Relaxed structures: Cd2CuC10N4O8H14Cl4

In Cd2CuC10N4O8H14Cl4, every Cu atom was replaced by Co, Ni or Zn. Each began in the structure of Cd2CuC10N4O8H14Cl4, and the atoms and the lattice relaxed within its symmetry.

Cd2CuC10N4O8H14Cl4 (P-1), spin-polarized, relaxed in HSE06 (our DFT code):
{"group": "P-1", "cell": {"a": 6.745, "b": 8.268, "c": 10.572, "alpha": 78.33, "beta": 77.31, "gamma": 85.27}, "sites": [["C", "2i", 0.0054, 0.7459, 0.3629], ["C", "2i", 0.0434, 0.3532, 0.7159], ["C", "2i", 0.1621, 0.6963, 0.4465], ["C", "2i", 0.2352, 0.0602, 0.6975], ["C", "2i", 0.2851, 0.1611, 0.7749], ["Cd", "2i", 0.2841, 0.492, 0.9132], ["Cl", "2i", 0.0292, 0.3146, 0.114], ["Cl", "2i", 0.4039, 0.6896, 0.0462], ["Cu", "1b", 0, 0, 0.5], ["H", "2i", 0.0356, 0.5289, 0.2762], ["H", "2i", 0.2142, 0.1644, 0.2489], ["H", "2i", 0.3119, 0.9416, 0.6907], ["H", "2i", 0.3536, 0.6732, 0.6322], ["H", "2i", 0.3687, 0.1998, 0.324], ["H", "2i", 0.4044, 0.1237, 0.8298], ["H", "2i", 0.4564, 0.4447, 0.3561], ["N", "2i", 0.0922, 0.109, 0.6283], ["N", "2i", 0.1902, 0.3071, 0.7828], ["O", "2i", 0.1726, 0.7949, 0.5231], ["O", "2i", 0.2641, 0.5673, 0.4398], ["O", "2i", 0.2797, 0.1148, 0.321], ["O", "2i", 0.4494, 0.6316, 0.6893]]}

Cd2CuC10N4O8H14Cl4 (P-1), spin-polarized, relaxed in PBEsol (our DFT code):
{"group": "P-1", "cell": {"a": 6.631, "b": 8.075, "c": 10.387, "alpha": 77.38, "beta": 76.65, "gamma": 85.68}, "sites": [["C", "2i", 0.0098, 0.7412, 0.3636], ["C", "2i", 0.0402, 0.3582, 0.7176], ["C", "2i", 0.166, 0.6877, 0.4491], ["C", "2i", 0.2361, 0.0584, 0.6958], ["C", "2i", 0.2881, 0.1603, 0.7748], ["Cd", "2i", 0.2866, 0.4933, 0.9118], ["Cl", "2i", 0.029, 0.3072, 0.1167], ["Cl", "2i", 0.3971, 0.6914, 0.0487], ["Cu", "1b", 0, 0, 0.5], ["H", "2i", 0.0406, 0.5203, 0.2727], ["H", "2i", 0.215, 0.1609, 0.2454], ["H", "2i", 0.3148, 0.9363, 0.688], ["H", "2i", 0.3499, 0.6831, 0.6298], ["H", "2i", 0.3764, 0.1965, 0.3217], ["H", "2i", 0.4118, 0.121, 0.83], ["H", "2i", 0.4501, 0.4378, 0.3597], ["N", "2i", 0.0897, 0.1101, 0.6258], ["N", "2i", 0.1912, 0.3097, 0.7844], ["O", "2i", 0.1761, 0.7867, 0.529], ["O", "2i", 0.2692, 0.5538, 0.4441], ["O", "2i", 0.2854, 0.1059, 0.3183], ["O", "2i", 0.4523, 0.6416, 0.6876]]}

Cd2CuC10N4O8H14Cl4 (P-1), spin-polarized, relaxed in r2SCAN (our DFT code):
{"group": "P-1", "cell": {"a": 6.699, "b": 8.124, "c": 10.411, "alpha": 77.19, "beta": 76.05, "gamma": 85.74}, "sites": [["C", "2i", 0.0048, 0.7426, 0.3644], ["C", "2i", 0.0452, 0.3566, 0.7153], ["C", "2i", 0.1598, 0.6904, 0.4492], ["C", "2i", 0.2375, 0.0586, 0.6947], ["C", "2i", 0.2883, 0.1597, 0.7731], ["Cd", "2i", 0.2856, 0.4913, 0.9135], ["Cl", "2i", 0.0252, 0.3056, 0.1174], ["Cl", "2i", 0.3995, 0.6933, 0.0466], ["Cu", "1b", 0, 0, 0.5], ["H", "2i", 0.0331, 0.5235, 0.2762], ["H", "2i", 0.2248, 0.1541, 0.2429], ["H", "2i", 0.3135, 0.9383, 0.6871], ["H", "2i", 0.3497, 0.6776, 0.6316], ["H", "2i", 0.3755, 0.1925, 0.3205], ["H", "2i", 0.4078, 0.1205, 0.8281], ["H", "2i", 0.455, 0.4391, 0.3593], ["N", "2i", 0.093, 0.1096, 0.6256], ["N", "2i", 0.193, 0.3083, 0.7823], ["O", "2i", 0.1694, 0.789, 0.528], ["O", "2i", 0.2621, 0.5584, 0.4433], ["O", "2i", 0.2893, 0.1029, 0.3167], ["O", "2i", 0.4492, 0.6373, 0.6877]]}

Cd2CuC10N4O8H14Cl4 (P-1), spin-polarized, relaxed in PBEsol+U (VASP):
{"group": "P-1", "cell": {"a": 6.582, "b": 8.039, "c": 10.389, "alpha": 76.49, "beta": 76.24, "gamma": 85.87}, "sites": [["C", "2i", 0.0088, 0.7415, 0.3628], ["C", "2i", 0.0407, 0.3589, 0.7175], ["C", "2i", 0.1658, 0.6872, 0.4486], ["C", "2i", 0.2377, 0.0572, 0.699], ["C", "2i", 0.2894, 0.1598, 0.7773], ["Cd", "2i", 0.2895, 0.4955, 0.9087], ["Cl", "2i", 0.0293, 0.3041, 0.1174], ["Cl", "2i", 0.3967, 0.6942, 0.046], ["Cu", "1b", 0, 0, 0.5], ["H", "2i", 0.0402, 0.5188, 0.2742], ["H", "2i", 0.2056, 0.1667, 0.2517], ["H", "2i", 0.3167, 0.9344, 0.6926], ["H", "2i", 0.3496, 0.6891, 0.625], ["H", "2i", 0.3696, 0.1967, 0.3306], ["H", "2i", 0.4124, 0.1207, 0.8336], ["H", "2i", 0.448, 0.4346, 0.3644], ["N", "2i", 0.0915, 0.1092, 0.6279], ["N", "2i", 0.1921, 0.3102, 0.7848], ["O", "2i", 0.176, 0.7856, 0.5286], ["O", "2i", 0.2696, 0.5522, 0.4429], ["O", "2i", 0.2712, 0.1093, 0.3275], ["O", "2i", 0.455, 0.6468, 0.6819]]}

Cd2CuC10N4O8H14Cl4 (P-1), spin-polarized, relaxed in BEEF-vdW (VASP):
{"group": "P-1", "cell": {"a": 6.876, "b": 8.263, "c": 10.673, "alpha": 77.64, "beta": 76.28, "gamma": 86.22}, "sites": [["C", "2i", 0.0038, 0.7429, 0.3654], ["C", "2i", 0.0437, 0.3535, 0.7152], ["C", "2i", 0.1602, 0.6943, 0.4453], ["C", "2i", 0.2436, 0.0681, 0.684], ["C", "2i", 0.291, 0.1663, 0.7635], ["Cd", "2i", 0.283, 0.4907, 0.9167], ["Cl", "2i", 0.0191, 0.3043, 0.1129], ["Cl", "2i", 0.408, 0.6942, 0.0457], ["Cu", "1b", 0, 0, 0.5], ["H", "2i", 0.0369, 0.5321, 0.2724], ["H", "2i", 0.2291, 0.1461, 0.2329], ["H", "2i", 0.3227, 0.9536, 0.6716], ["H", "2i", 0.3583, 0.6761, 0.632], ["H", "2i", 0.3746, 0.1891, 0.3088], ["H", "2i", 0.4105, 0.1295, 0.8145], ["H", "2i", 0.4537, 0.438, 0.3565], ["N", "2i", 0.0975, 0.1151, 0.6199], ["N", "2i", 0.1916, 0.3087, 0.7784], ["O", "2i", 0.1713, 0.7914, 0.5237], ["O", "2i", 0.263, 0.5657, 0.4367], ["O", "2i", 0.293, 0.0989, 0.3048], ["O", "2i", 0.4531, 0.638, 0.6878]]}

Cd2CuC10N4O8H14Cl4 (P-1), spin-polarized, relaxed in r2SCAN+rVV10 (our DFT code):
{"group": "P-1", "cell": {"a": 6.655, "b": 7.956, "c": 10.303, "alpha": 75.85, "beta": 74.79, "gamma": 86.97}, "sites": [["C", "2i", 0.0022, 0.7406, 0.3649], ["C", "2i", 0.0462, 0.3573, 0.7174], ["C", "2i", 0.1609, 0.6889, 0.4466], ["C", "2i", 0.2545, 0.067, 0.6811], ["C", "2i", 0.3038, 0.1668, 0.762], ["Cd", "2i", 0.2882, 0.4929, 0.9125], ["Cl", "2i", 0.0167, 0.2966, 0.1192], ["Cl", "2i", 0.4039, 0.6988, 0.0429], ["Cu", "1b", 0, 0, 0.5], ["H", "2i", 0.0373, 0.5252, 0.2685], ["H", "2i", 0.2311, 0.1471, 0.2314], ["H", "2i", 0.337, 0.9498, 0.6667], ["H", "2i", 0.3501, 0.6864, 0.6269], ["H", "2i", 0.3777, 0.1861, 0.3129], ["H", "2i", 0.4288, 0.1297, 0.8125], ["H", "2i", 0.4521, 0.43, 0.3652], ["N", "2i", 0.1027, 0.1152, 0.618], ["N", "2i", 0.1998, 0.3111, 0.7795], ["O", "2i", 0.1692, 0.7851, 0.5283], ["O", "2i", 0.2659, 0.5577, 0.4367], ["O", "2i", 0.2913, 0.0936, 0.3078], ["O", "2i", 0.453, 0.6485, 0.6813]]}

Cd2CoC10N4O8H14Cl4 (P-1), spin-polarized, relaxed in PBEsol (our DFT code) (doubtful):
{"group": "P-1", "cell": {"a": 6.574, "b": 8.014, "c": 10.361, "alpha": 77.44, "beta": 76.32, "gamma": 87.26}, "sites": [["C", "2i", 0.012, 0.7439, 0.3657], ["C", "2i", 0.0383, 0.355, 0.7166], ["C", "2i", 0.1706, 0.6981, 0.4483], ["C", "2i", 0.2438, 0.063, 0.6843], ["C", "2i", 0.294, 0.1643, 0.7654], ["Cd", "2i", 0.289, 0.4912, 0.9097], ["Cl", "2i", 0.0214, 0.307, 0.1192], ["Cl", "2i", 0.4022, 0.6945, 0.0446], ["Co", "1b", 0, 0, 0.5], ["H", "2i", 0.046, 0.5265, 0.2698], ["H", "2i", 0.1892, 0.1658, 0.2529], ["H", "2i", 0.3263, 0.9442, 0.6721], ["H", "2i", 0.3537, 0.1962, 0.332], ["H", "2i", 0.3643, 0.6846, 0.6264], ["H", "2i", 0.4197, 0.1271, 0.8189], ["H", "2i", 0.4419, 0.4404, 0.3644], ["N", "2i", 0.0922, 0.1102, 0.6171], ["N", "2i", 0.193, 0.3103, 0.7807], ["O", "2i", 0.1751, 0.8026, 0.5269], ["O", "2i", 0.2569, 0.107, 0.3263], ["O", "2i", 0.2814, 0.5687, 0.4458], ["O", "2i", 0.4689, 0.6444, 0.6816]]}

Cd2CoC10N4O8H14Cl4 (P-1), spin-polarized, relaxed in r2SCAN (our DFT code) (doubtful: two programs disagree under PBEsol):
{"group": "P-1", "cell": {"a": 6.575, "b": 8.211, "c": 10.484, "alpha": 74.84, "beta": 75.71, "gamma": 87.29}, "sites": [["C", "2i", 0.0026, 0.7412, 0.362], ["C", "2i", 0.046, 0.3571, 0.7162], ["C", "2i", 0.1636, 0.6905, 0.4443], ["C", "2i", 0.2491, 0.0712, 0.6957], ["C", "2i", 0.2992, 0.171, 0.7722], ["Cd", "2i", 0.2909, 0.494, 0.907], ["Cl", "2i", 0.0215, 0.3061, 0.1217], ["Cl", "2i", 0.4048, 0.6939, 0.0364], ["Co", "1b", 0, 0, 0.5], ["H", "2i", 0.0368, 0.5277, 0.2753], ["H", "2i", 0.197, 0.1644, 0.2558], ["H", "2i", 0.3297, 0.955, 0.6888], ["H", "2i", 0.348, 0.1947, 0.3399], ["H", "2i", 0.3585, 0.6896, 0.6217], ["H", "2i", 0.4218, 0.1361, 0.8262], ["H", "2i", 0.4507, 0.432, 0.3673], ["N", "2i", 0.0998, 0.1163, 0.6277], ["N", "2i", 0.1982, 0.314, 0.7817], ["O", "2i", 0.1737, 0.7829, 0.5237], ["O", "2i", 0.2527, 0.1095, 0.3344], ["O", "2i", 0.2698, 0.564, 0.4346], ["O", "2i", 0.4628, 0.649, 0.6757]]}

Cd2CoC10N4O8H14Cl4 (P-1), spin-polarized, relaxed in BEEF-vdW (VASP):
{"group": "P-1", "cell": {"a": 6.746, "b": 8.297, "c": 10.75, "alpha": 75.0, "beta": 76.34, "gamma": 87.31}, "sites": [["C", "2i", 0.0012, 0.744, 0.3608], ["C", "2i", 0.0447, 0.3506, 0.719], ["C", "2i", 0.1616, 0.6935, 0.4404], ["C", "2i", 0.2514, 0.0724, 0.6912], ["C", "2i", 0.2982, 0.1686, 0.7694], ["Cd", "2i", 0.2884, 0.4904, 0.911], ["Cl", "2i", 0.0171, 0.3051, 0.1188], ["Cl", "2i", 0.4133, 0.6996, 0.0307], ["Co", "1b", 0, 0, 0.5], ["H", "2i", 0.039, 0.5378, 0.2699], ["H", "2i", 0.1936, 0.1645, 0.2553], ["H", "2i", 0.3334, 0.9599, 0.6813], ["H", "2i", 0.343, 0.1929, 0.3374], ["H", "2i", 0.363, 0.6865, 0.622], ["H", "2i", 0.4191, 0.1333, 0.8215], ["H", "2i", 0.4517, 0.433, 0.3648], ["N", "2i", 0.1033, 0.117, 0.6255], ["N", "2i", 0.1955, 0.3081, 0.7825], ["O", "2i", 0.1713, 0.7834, 0.5207], ["O", "2i", 0.2495, 0.1096, 0.3314], ["O", "2i", 0.2684, 0.5694, 0.4279], ["O", "2i", 0.4636, 0.6476, 0.6758]]}

Cd2CoC10N4O8H14Cl4 (P-1), spin-polarized, relaxed in r2SCAN+rVV10 (our DFT code):
{"group": "P-1", "cell": {"a": 6.541, "b": 8.116, "c": 10.327, "alpha": 74.07, "beta": 74.26, "gamma": 87.49}, "sites": [["C", "2i", 0.0021, 0.2587, 0.6393], ["C", "2i", 0.052, 0.3567, 0.7183], ["C", "2i", 0.1601, 0.6886, 0.4415], ["C", "2i", 0.2587, 0.0706, 0.6909], ["C", "2i", 0.3104, 0.1701, 0.7679], ["Cd", "2i", 0.295, 0.4939, 0.9061], ["Cl", "2i", 0.0164, 0.301, 0.1237], ["Cl", "2i", 0.4065, 0.7002, 0.0312], ["Co", "1b", 0, 0, 0.5], ["H", "2i", 0.0319, 0.5278, 0.2708], ["H", "2i", 0.2076, 0.1633, 0.2482], ["H", "2i", 0.3405, 0.9542, 0.6814], ["H", "2i", 0.3546, 0.1928, 0.3361], ["H", "2i", 0.3554, 0.6945, 0.6166], ["H", "2i", 0.4358, 0.1348, 0.8198], ["H", "2i", 0.4489, 0.4259, 0.3745], ["N", "2i", 0.106, 0.1161, 0.6258], ["N", "2i", 0.2073, 0.313, 0.7809], ["O", "2i", 0.1708, 0.7793, 0.5232], ["O", "2i", 0.2599, 0.1064, 0.3291], ["O", "2i", 0.2669, 0.5616, 0.4288], ["O", "2i", 0.4627, 0.6557, 0.6693]]}

Cd2NiC10N4O8H14Cl4 (P-1), spin-polarized, unstable to distortion according to a learned potential, relaxed in PBEsol (our DFT code):
{"group": "P-1", "cell": {"a": 6.523, "b": 8.095, "c": 10.416, "alpha": 75.29, "beta": 76.4, "gamma": 87.7}, "sites": [["C", "2i", 0.0098, 0.7426, 0.3628], ["C", "2i", 0.0384, 0.3562, 0.718], ["C", "2i", 0.171, 0.6912, 0.4466], ["C", "2i", 0.2427, 0.0664, 0.6963], ["C", "2i", 0.2925, 0.1671, 0.7752], ["Cd", "2i", 0.2917, 0.4948, 0.9061], ["Cl", "2i", 0.0222, 0.3072, 0.1219], ["Cl", "2i", 0.4055, 0.6951, 0.0375], ["H", "2i", 0.0458, 0.5262, 0.2724], ["H", "2i", 0.1806, 0.1734, 0.2618], ["H", "2i", 0.3244, 0.9476, 0.689], ["H", "2i", 0.3469, 0.1969, 0.3435], ["H", "2i", 0.3616, 0.693, 0.62], ["H", "2i", 0.4165, 0.1312, 0.8315], ["H", "2i", 0.4445, 0.4342, 0.3676], ["N", "2i", 0.094, 0.1136, 0.6259], ["N", "2i", 0.1917, 0.3121, 0.7846], ["Ni", "1b", 0, 0, 0.5], ["O", "2i", 0.1828, 0.7857, 0.5266], ["O", "2i", 0.2451, 0.111, 0.3373], ["O", "2i", 0.2766, 0.5615, 0.4383], ["O", "2i", 0.4688, 0.6507, 0.6758]]}

Cd2NiC10N4O8H14Cl4 (P-1), spin-polarized, unstable to distortion according to a learned potential, relaxed in r2SCAN (our DFT code):
{"group": "P-1", "cell": {"a": 6.589, "b": 8.156, "c": 10.451, "alpha": 75.22, "beta": 75.62, "gamma": 87.55}, "sites": [["C", "2i", 0.0032, 0.743, 0.3633], ["C", "2i", 0.0457, 0.3553, 0.7159], ["C", "2i", 0.1639, 0.6919, 0.4457], ["C", "2i", 0.2469, 0.0676, 0.6938], ["C", "2i", 0.2967, 0.1674, 0.7716], ["Cd", "2i", 0.2914, 0.4936, 0.9072], ["Cl", "2i", 0.0201, 0.3063, 0.1217], ["Cl", "2i", 0.4063, 0.6956, 0.0367], ["H", "2i", 0.036, 0.5288, 0.275], ["H", "2i", 0.1903, 0.1689, 0.2593], ["H", "2i", 0.3263, 0.9506, 0.686], ["H", "2i", 0.3462, 0.1916, 0.3424], ["H", "2i", 0.3588, 0.6887, 0.622], ["H", "2i", 0.4181, 0.1316, 0.8262], ["H", "2i", 0.4505, 0.4328, 0.3677], ["N", "2i", 0.0988, 0.114, 0.6257], ["N", "2i", 0.1969, 0.3113, 0.7816], ["Ni", "1b", 0, 0, 0.5], ["O", "2i", 0.176, 0.785, 0.5251], ["O", "2i", 0.2485, 0.1087, 0.3353], ["O", "2i", 0.2678, 0.5639, 0.4353], ["O", "2i", 0.463, 0.6485, 0.6758]]}

Cd2NiC10N4O8H14Cl4 (P-1), spin-polarized, unstable to distortion according to a learned potential, relaxed in BEEF-vdW (VASP):
{"group": "P-1", "cell": {"a": 6.756, "b": 8.257, "c": 10.697, "alpha": 75.36, "beta": 76.13, "gamma": 87.72}, "sites": [["C", "2i", 0.0022, 0.7452, 0.3629], ["C", "2i", 0.0444, 0.3493, 0.7179], ["C", "2i", 0.1634, 0.6952, 0.4416], ["C", "2i", 0.2516, 0.0721, 0.6861], ["C", "2i", 0.2984, 0.1682, 0.7655], ["Cd", "2i", 0.2891, 0.4908, 0.9108], ["Cl", "2i", 0.0145, 0.3045, 0.1185], ["Cl", "2i", 0.4158, 0.7009, 0.0311], ["H", "2i", 0.0394, 0.5394, 0.2695], ["H", "2i", 0.1856, 0.1681, 0.2578], ["H", "2i", 0.3336, 0.9601, 0.6742], ["H", "2i", 0.34, 0.1897, 0.3389], ["H", "2i", 0.3654, 0.6871, 0.6215], ["H", "2i", 0.4196, 0.1332, 0.8169], ["H", "2i", 0.4501, 0.4326, 0.3658], ["N", "2i", 0.1028, 0.1165, 0.6217], ["N", "2i", 0.1955, 0.3072, 0.7805], ["Ni", "1b", 0, 0, 0.5], ["O", "2i", 0.1763, 0.786, 0.5214], ["O", "2i", 0.2443, 0.1084, 0.3314], ["O", "2i", 0.2675, 0.5697, 0.4285], ["O", "2i", 0.4657, 0.6484, 0.6752]]}

Cd2NiC10N4O8H14Cl4 (P-1), spin-polarized, unstable to distortion according to a learned potential, relaxed in r2SCAN+rVV10 (our DFT code):
{"group": "P-1", "cell": {"a": 6.548, "b": 8.06, "c": 10.298, "alpha": 74.58, "beta": 74.06, "gamma": 87.84}, "sites": [["C", "2i", 0.002, 0.2577, 0.6371], ["C", "2i", 0.052, 0.3559, 0.717], ["C", "2i", 0.1611, 0.6904, 0.4429], ["C", "2i", 0.2596, 0.0699, 0.6858], ["C", "2i", 0.3111, 0.1696, 0.7641], ["Cd", "2i", 0.2958, 0.4943, 0.906], ["Cl", "2i", 0.0142, 0.3, 0.1225], ["Cl", "2i", 0.4079, 0.7014, 0.0327], ["H", "2i", 0.0319, 0.5285, 0.2706], ["H", "2i", 0.1996, 0.1658, 0.2501], ["H", "2i", 0.3414, 0.9535, 0.6745], ["H", "2i", 0.3521, 0.1885, 0.3363], ["H", "2i", 0.3567, 0.6951, 0.617], ["H", "2i", 0.4365, 0.1344, 0.8154], ["H", "2i", 0.4476, 0.4251, 0.375], ["N", "2i", 0.1065, 0.1155, 0.622], ["N", "2i", 0.2075, 0.3124, 0.7788], ["Ni", "1b", 0, 0, 0.5], ["O", "2i", 0.1733, 0.7818, 0.5246], ["O", "2i", 0.2551, 0.1041, 0.3279], ["O", "2i", 0.2664, 0.5623, 0.4291], ["O", "2i", 0.464, 0.6568, 0.6693]]}

Cd2NiC10N4O8H14Cl4 (P-1), spin-polarized, unstable to distortion according to a learned potential, relaxed in LDA (CP2K):
{"group": "P-1", "cell": {"a": 6.379, "b": 7.886, "c": 10.224, "alpha": 74.18, "beta": 74.61, "gamma": 87.98}, "sites": [["C", "2i", 0.0066, 0.7415, 0.3632], ["C", "2i", 0.0423, 0.3568, 0.7188], ["C", "2i", 0.1683, 0.6871, 0.4458], ["C", "2i", 0.2558, 0.0653, 0.688], ["C", "2i", 0.3071, 0.1655, 0.768], ["Cd", "2i", 0.2988, 0.4951, 0.9019], ["Cl", "2i", 0.0208, 0.2981, 0.1262], ["Cl", "2i", 0.3984, 0.7031, 0.0361], ["H", "2i", 0.0442, 0.5237, 0.2688], ["H", "2i", 0.1953, 0.1683, 0.2534], ["H", "2i", 0.3418, 0.946, 0.6769], ["H", "2i", 0.3539, 0.7025, 0.6132], ["H", "2i", 0.3603, 0.1935, 0.3404], ["H", "2i", 0.4363, 0.1283, 0.8216], ["H", "2i", 0.4384, 0.4254, 0.377], ["N", "2i", 0.1011, 0.1138, 0.6212], ["N", "2i", 0.2012, 0.311, 0.782], ["Ni", "1b", 0, 0, 0.5], ["O", "2i", 0.178, 0.7801, 0.5293], ["O", "2i", 0.2572, 0.1035, 0.3325], ["O", "2i", 0.2763, 0.5548, 0.4363], ["O", "2i", 0.4692, 0.6619, 0.6671]]}

Cd2ZnC10N4O8H14Cl4 (P-1), relaxed in PBEsol (our DFT code):
{"group": "P-1", "cell": {"a": 6.537, "b": 8.19, "c": 10.446, "alpha": 74.89, "beta": 76.35, "gamma": 86.84}, "sites": [["C", "2i", 0.0071, 0.7404, 0.3597], ["C", "2i", 0.0418, 0.3592, 0.7188], ["C", "2i", 0.1671, 0.6851, 0.4452], ["C", "2i", 0.2395, 0.0656, 0.7068], ["C", "2i", 0.2908, 0.1671, 0.7827], ["Cd", "2i", 0.2914, 0.4962, 0.9062], ["Cl", "2i", 0.026, 0.3083, 0.1213], ["Cl", "2i", 0.402, 0.6921, 0.0385], ["H", "2i", 0.0399, 0.5218, 0.2752], ["H", "2i", 0.1927, 0.1751, 0.2593], ["H", "2i", 0.3184, 0.9452, 0.7035], ["H", "2i", 0.3569, 0.6899, 0.6195], ["H", "2i", 0.3571, 0.1986, 0.3409], ["H", "2i", 0.4133, 0.1309, 0.8403], ["H", "2i", 0.4447, 0.4329, 0.3658], ["N", "2i", 0.0934, 0.1142, 0.6345], ["N", "2i", 0.1928, 0.3138, 0.7872], ["O", "2i", 0.1833, 0.7767, 0.5244], ["O", "2i", 0.2552, 0.1144, 0.3363], ["O", "2i", 0.2673, 0.5533, 0.4366], ["O", "2i", 0.4631, 0.6493, 0.6771], ["Zn", "1b", 0, 0, 0.5]]}

Cd2ZnC10N4O8H14Cl4 (P-1), relaxed in r2SCAN (our DFT code):
{"group": "P-1", "cell": {"a": 6.611, "b": 8.233, "c": 10.453, "alpha": 74.94, "beta": 75.45, "gamma": 86.84}, "sites": [["C", "2i", 0.0006, 0.7419, 0.3608], ["C", "2i", 0.0492, 0.3571, 0.7166], ["C", "2i", 0.1608, 0.6884, 0.4439], ["C", "2i", 0.2451, 0.0667, 0.7013], ["C", "2i", 0.2963, 0.1672, 0.7767], ["Cd", "2i", 0.2913, 0.4942, 0.9075], ["Cl", "2i", 0.022, 0.3072, 0.1215], ["Cl", "2i", 0.4045, 0.6939, 0.0365], ["H", "2i", 0.0307, 0.5261, 0.2768], ["H", "2i", 0.2023, 0.1698, 0.2557], ["H", "2i", 0.3222, 0.9486, 0.6965], ["H", "2i", 0.3552, 0.1933, 0.3392], ["H", "2i", 0.3557, 0.6866, 0.6212], ["H", "2i", 0.4169, 0.1313, 0.8319], ["H", "2i", 0.4507, 0.4321, 0.3671], ["N", "2i", 0.0987, 0.114, 0.6321], ["N", "2i", 0.1989, 0.3123, 0.7832], ["O", "2i", 0.1757, 0.7793, 0.5229], ["O", "2i", 0.2589, 0.1111, 0.3328], ["O", "2i", 0.2616, 0.5594, 0.433], ["O", "2i", 0.4588, 0.6472, 0.6762], ["Zn", "1b", 0, 0, 0.5]]}

Cd2ZnC10N4O8H14Cl4 (P-1), relaxed in PBEsol+U (VASP):
{"group": "P-1", "cell": {"a": 6.517, "b": 8.115, "c": 10.441, "alpha": 74.71, "beta": 76.03, "gamma": 87.01}, "sites": [["C", "2i", 0.0067, 0.7414, 0.36], ["C", "2i", 0.0419, 0.3586, 0.7189], ["C", "2i", 0.1673, 0.6867, 0.4446], ["C", "2i", 0.2427, 0.0638, 0.7041], ["C", "2i", 0.2936, 0.1655, 0.7808], ["Cd", "2i", 0.2932, 0.4972, 0.9049], ["Cl", "2i", 0.0256, 0.3053, 0.1211], ["Cl", "2i", 0.4016, 0.695, 0.0379], ["H", "2i", 0.0405, 0.5219, 0.2741], ["H", "2i", 0.1884, 0.1764, 0.2606], ["H", "2i", 0.323, 0.9432, 0.6996], ["H", "2i", 0.355, 0.1984, 0.343], ["H", "2i", 0.3559, 0.694, 0.6172], ["H", "2i", 0.4167, 0.129, 0.8379], ["H", "2i", 0.4442, 0.4313, 0.3686], ["N", "2i", 0.0953, 0.1126, 0.6327], ["N", "2i", 0.1942, 0.3128, 0.7865], ["O", "2i", 0.1825, 0.7795, 0.5242], ["O", "2i", 0.2487, 0.1153, 0.339], ["O", "2i", 0.2697, 0.554, 0.4357], ["O", "2i", 0.4637, 0.6527, 0.674], ["Zn", "1b", 0, 0, 0.5]]}

Cd2ZnC10N4O8H14Cl4 (P-1), relaxed in BEEF-vdW (VASP):
{"group": "P-1", "cell": {"a": 6.783, "b": 8.344, "c": 10.71, "alpha": 75.18, "beta": 76.03, "gamma": 86.75}, "sites": [["C", "2i", 0.0001, 0.7438, 0.3603], ["C", "2i", 0.0472, 0.3522, 0.7181], ["C", "2i", 0.1604, 0.6915, 0.4402], ["C", "2i", 0.2482, 0.0702, 0.6955], ["C", "2i", 0.2963, 0.1677, 0.772], ["Cd", "2i", 0.2886, 0.4921, 0.9109], ["Cl", "2i", 0.0186, 0.3057, 0.1176], ["Cl", "2i", 0.4112, 0.6972, 0.0334], ["H", "2i", 0.0341, 0.5348, 0.2725], ["H", "2i", 0.2014, 0.1687, 0.2533], ["H", "2i", 0.3274, 0.9561, 0.6875], ["H", "2i", 0.3515, 0.1919, 0.3353], ["H", "2i", 0.3605, 0.6849, 0.6212], ["H", "2i", 0.4159, 0.1322, 0.8248], ["H", "2i", 0.4523, 0.4323, 0.3649], ["N", "2i", 0.102, 0.1159, 0.6292], ["N", "2i", 0.1963, 0.309, 0.7824], ["O", "2i", 0.1754, 0.7807, 0.5194], ["O", "2i", 0.2576, 0.1112, 0.3285], ["O", "2i", 0.2617, 0.5648, 0.427], ["O", "2i", 0.4595, 0.6466, 0.6761], ["Zn", "1b", 0, 0, 0.5]]}

Cd2ZnC10N4O8H14Cl4 (P-1), relaxed in r2SCAN+rVV10 (our DFT code):
{"group": "P-1", "cell": {"a": 6.58, "b": 8.135, "c": 10.293, "alpha": 74.23, "beta": 73.94, "gamma": 87.14}, "sites": [["C", "2i", 0.0037, 0.2587, 0.64], ["C", "2i", 0.0547, 0.3577, 0.718], ["C", "2i", 0.1585, 0.6867, 0.441], ["C", "2i", 0.2557, 0.0679, 0.6948], ["C", "2i", 0.3088, 0.1685, 0.7705], ["Cd", "2i", 0.2952, 0.495, 0.9065], ["Cl", "2i", 0.0166, 0.3012, 0.1228], ["Cl", "2i", 0.4058, 0.6993, 0.0328], ["H", "2i", 0.0268, 0.5255, 0.2724], ["H", "2i", 0.2122, 0.1678, 0.247], ["H", "2i", 0.3345, 0.9499, 0.6869], ["H", "2i", 0.3539, 0.6924, 0.6159], ["H", "2i", 0.3606, 0.1906, 0.3345], ["H", "2i", 0.4328, 0.1328, 0.8228], ["H", "2i", 0.4483, 0.4251, 0.3744], ["N", "2i", 0.1051, 0.1149, 0.6292], ["N", "2i", 0.2083, 0.3131, 0.781], ["O", "2i", 0.1736, 0.776, 0.5223], ["O", "2i", 0.2603, 0.5576, 0.4266], ["O", "2i", 0.2654, 0.107, 0.3262], ["O", "2i", 0.4599, 0.6552, 0.6695], ["Zn", "1b", 0, 0, 0.5]]}

Cd2ZnC10N4O8H14Cl4 (P-1), relaxed in LDA (CP2K):
{"group": "P-1", "cell": {"a": 6.415, "b": 8.016, "c": 10.208, "alpha": 73.59, "beta": 74.29, "gamma": 87.1}, "sites": [["C", "2i", 0.0034, 0.7395, 0.3587], ["C", "2i", 0.0468, 0.3595, 0.7206], ["C", "2i", 0.1639, 0.6807, 0.4429], ["C", "2i", 0.2508, 0.0639, 0.7012], ["C", "2i", 0.3049, 0.1653, 0.7772], ["Cd", "2i", 0.2991, 0.4966, 0.9019], ["Cl", "2i", 0.0232, 0.3002, 0.1268], ["Cl", "2i", 0.3963, 0.7003, 0.0356], ["H", "2i", 0.0366, 0.5199, 0.2708], ["H", "2i", 0.2086, 0.1717, 0.2508], ["H", "2i", 0.3323, 0.9425, 0.695], ["H", "2i", 0.3515, 0.6984, 0.6105], ["H", "2i", 0.3691, 0.1959, 0.3392], ["H", "2i", 0.4325, 0.1281, 0.8319], ["H", "2i", 0.4373, 0.4245, 0.3767], ["N", "2i", 0.0994, 0.114, 0.6322], ["N", "2i", 0.2032, 0.3126, 0.7853], ["O", "2i", 0.1807, 0.7701, 0.5252], ["O", "2i", 0.264, 0.5461, 0.4325], ["O", "2i", 0.2675, 0.1079, 0.3315], ["O", "2i", 0.465, 0.6601, 0.6667], ["Zn", "1b", 0, 0, 0.5]]}
